Relaxed structures: LaSn3

One point defect at a time was put into LaSn3: Sn vacancy; La vacancy; Sn interstitial. The perfect cell has 32 atoms. Its lattice was held, and the atoms relaxed.

A neutral Sn vacancy in LaSn3 (Pm-3m), 32-atom cell, relaxed in PBEsol (VASP):
{"group": "P4/mmm", "cell": {"a": 9.463, "c": 9.463}, "sites": [["La", "4j", 0.2525, 0.2525, 0], ["La", "4k", 0.2496, 0.2496, 0.5], ["Sn", "1b", 0, 0, 0.5], ["Sn", "1c", 0.5, 0.5, 0], ["Sn", "1d", 0.5, 0.5, 0.5], ["Sn", "2e", 0, 0.5, 0.5], ["Sn", "2f", 0, 0.5, 0], ["Sn", "8s", 0, 0.2432, 0.2461], ["Sn", "8t", 0.2467, 0.5, 0.2513]]}

A neutral La vacancy in LaSn3 (Pm-3m), 32-atom cell, relaxed in PBEsol (VASP):
{"group": "Pm-3m", "cell": {"a": 9.463}, "sites": [["La", "1b", 0.5, 0.5, 0.5], ["La", "3c", 0, 0.5, 0.5], ["La", "3d", 0, 0, 0.5], ["Sn", "12i", 0, 0.2392, 0.2392], ["Sn", "12j", 0.2503, 0.2503, 0.5]]}

A neutral Sn interstitial in LaSn3 (Pm-3m), 32-atom cell, relaxed in PBEsol (VASP):
{"group": "P4mm", "cell": {"a": 9.463, "c": 9.463}, "sites": [["La", "4d", 0.2504, 0.2504, 0.4977], ["La", "4d", 0.251, 0.251, 0.9993], ["Sn", "1a", 0, 0, 0.5074], ["Sn", "1a", 0, 0, 0.9897], ["Sn", "1b", 0.5, 0.5, 0.2443], ["Sn", "1b", 0.5, 0.5, 0.5559], ["Sn", "1b", 0.5, 0.5, 0.9351], ["Sn", "2c", 0, 0.5, 0.5123], ["Sn", "2c", 0, 0.5, 0.9848], ["Sn", "4e", 0, 0.2362, 0.2483], ["Sn", "4e", 0, 0.2412, 0.7488], ["Sn", "4f", 0.1895, 0.5, 0.2489], ["Sn", "4f", 0.2363, 0.5, 0.7478]]}
